Relaxed structures: MgLa2

Biaxial strain was applied to MgLa2 in the (001) plane. Positive strain is tensile. Indices refer to the conventional cell of the ordered crystal (Cmcm). The atoms and the rest of the lattice relaxed, so that the only stress is the imposed one.

MgLa2 (Cmcm), relaxed in r2SCAN:
{"group": "Cmcm", "cell": {"a": 3.971, "b": 17.915, "c": 5.727}, "sites": [["La", "4c", 0, 0.0854, 0.75], ["La", "4c", 0, 0.2277, 0.25], ["Mg", "4c", 0, 0.4301, 0.75]]}

MgLa2 (Cmcm), relaxed in HSE06:
{"group": "Cmcm", "cell": {"a": 3.989, "b": 18.004, "c": 5.749}, "sites": [["La", "4c", 0, 0.0835, 0.75], ["La", "4c", 0, 0.2272, 0.25], ["Mg", "4c", 0, 0.4293, 0.75]]}

MgLa2 (Cmcm), -1% biaxial strain in the (001) plane, relaxed in r2SCAN:
{"group": "Cmcm", "cell": {"a": 3.932, "b": 17.736, "c": 5.76}, "sites": [["La", "4c", 0, 0.0857, 0.75], ["La", "4c", 0, 0.229, 0.25], ["Mg", "4c", 0, 0.4296, 0.75]]}

MgLa2 (Cmcm), -1% biaxial strain in the (001) plane, relaxed in PBEsol:
{"group": "Cmcm", "cell": {"a": 3.754, "b": 17.329, "c": 5.735}, "sites": [["La", "4c", 0, 0.0906, 0.75], ["La", "4c", 0, 0.2309, 0.25], ["Mg", "4c", 0, 0.4314, 0.75]]}

MgLa2 (Cmcm), -1% biaxial strain in the (001) plane, relaxed in HSE06:
{"group": "Cmcm", "cell": {"a": 3.95, "b": 17.821, "c": 5.777}, "sites": [["La", "4c", 0, 0.0837, 0.75], ["La", "4c", 0, 0.2281, 0.25], ["Mg", "4c", 0, 0.4289, 0.75]]}

MgLa2 (Cmcm), -0.5% biaxial strain in the (001) plane, relaxed in r2SCAN:
{"group": "Cmcm", "cell": {"a": 3.952, "b": 17.826, "c": 5.744}, "sites": [["La", "4c", 0, 0.0855, 0.75], ["La", "4c", 0, 0.2283, 0.25], ["Mg", "4c", 0, 0.4298, 0.75]]}

MgLa2 (Cmcm), -0.5% biaxial strain in the (001) plane, relaxed in PBEsol:
{"group": "Cmcm", "cell": {"a": 3.773, "b": 17.416, "c": 5.722}, "sites": [["La", "4c", 0, 0.0902, 0.75], ["La", "4c", 0, 0.2305, 0.25], ["Mg", "4c", 0, 0.4315, 0.75]]}

MgLa2 (Cmcm), -0.5% biaxial strain in the (001) plane, relaxed in HSE06:
{"group": "Cmcm", "cell": {"a": 3.97, "b": 17.911, "c": 5.763}, "sites": [["La", "4c", 0, 0.0836, 0.75], ["La", "4c", 0, 0.2277, 0.25], ["Mg", "4c", 0, 0.4291, 0.75]]}

MgLa2 (Cmcm), +0.5% biaxial strain in the (001) plane, relaxed in r2SCAN:
{"group": "Cmcm", "cell": {"a": 3.991, "b": 18.005, "c": 5.71}, "sites": [["La", "4c", 0, 0.0853, 0.75], ["La", "4c", 0, 0.227, 0.25], ["Mg", "4c", 0, 0.4305, 0.75]]}

MgLa2 (Cmcm), +0.5% biaxial strain in the (001) plane, relaxed in PBEsol:
{"group": "Cmcm", "cell": {"a": 3.811, "b": 17.591, "c": 5.694}, "sites": [["La", "4c", 0, 0.0896, 0.75], ["La", "4c", 0, 0.2298, 0.25], ["Mg", "4c", 0, 0.4316, 0.75]]}

MgLa2 (Cmcm), +0.5% biaxial strain in the (001) plane, relaxed in HSE06:
{"group": "Cmcm", "cell": {"a": 4.01, "b": 18.091, "c": 5.733}, "sites": [["La", "4c", 0, 0.0834, 0.75], ["La", "4c", 0, 0.2267, 0.25], ["Mg", "4c", 0, 0.4296, 0.75]]}

MgLa2 (Cmcm), +1% biaxial strain in the (001) plane, relaxed in r2SCAN:
{"group": "Cmcm", "cell": {"a": 4.011, "b": 18.095, "c": 5.693}, "sites": [["La", "4c", 0, 0.0852, 0.75], ["La", "4c", 0, 0.2265, 0.25], ["Mg", "4c", 0, 0.4307, 0.75]]}

MgLa2 (Cmcm), +1% biaxial strain in the (001) plane, relaxed in PBEsol:
{"group": "Cmcm", "cell": {"a": 3.83, "b": 17.679, "c": 5.679}, "sites": [["La", "4c", 0, 0.0893, 0.75], ["La", "4c", 0, 0.2293, 0.25], ["Mg", "4c", 0, 0.4318, 0.75]]}

MgLa2 (Cmcm), +1% biaxial strain in the (001) plane, relaxed in HSE06:
{"group": "Cmcm", "cell": {"a": 4.03, "b": 18.181, "c": 5.717}, "sites": [["La", "4c", 0, 0.0833, 0.75], ["La", "4c", 0, 0.2262, 0.25], ["Mg", "4c", 0, 0.4298, 0.75]]}

MgLa2 (Cmcm), +1% biaxial strain in the (001) plane, other dimensions held, relaxed in r2SCAN:
{"group": "Cmcm", "cell": {"a": 4.011, "b": 18.095, "c": 5.726}, "sites": [["La", "4c", 0, 0.0851, 0.75], ["La", "4c", 0, 0.2268, 0.25], ["Mg", "4c", 0, 0.4304, 0.75]]}

MgLa2 (Cmcm), +1% biaxial strain in the (001) plane, other dimensions held, relaxed in PBEsol:
{"group": "Cmcm", "cell": {"a": 3.83, "b": 17.679, "c": 5.708}, "sites": [["La", "4c", 0, 0.0892, 0.75], ["La", "4c", 0, 0.2296, 0.25], ["Mg", "4c", 0, 0.4315, 0.75]]}

MgLa2 (Cmcm), +1% biaxial strain in the (001) plane, other dimensions held, relaxed in HSE06:
{"group": "Cmcm", "cell": {"a": 4.03, "b": 18.181, "c": 5.748}, "sites": [["La", "4c", 0, 0.0833, 0.75], ["La", "4c", 0, 0.2265, 0.25], ["Mg", "4c", 0, 0.4296, 0.75]]}
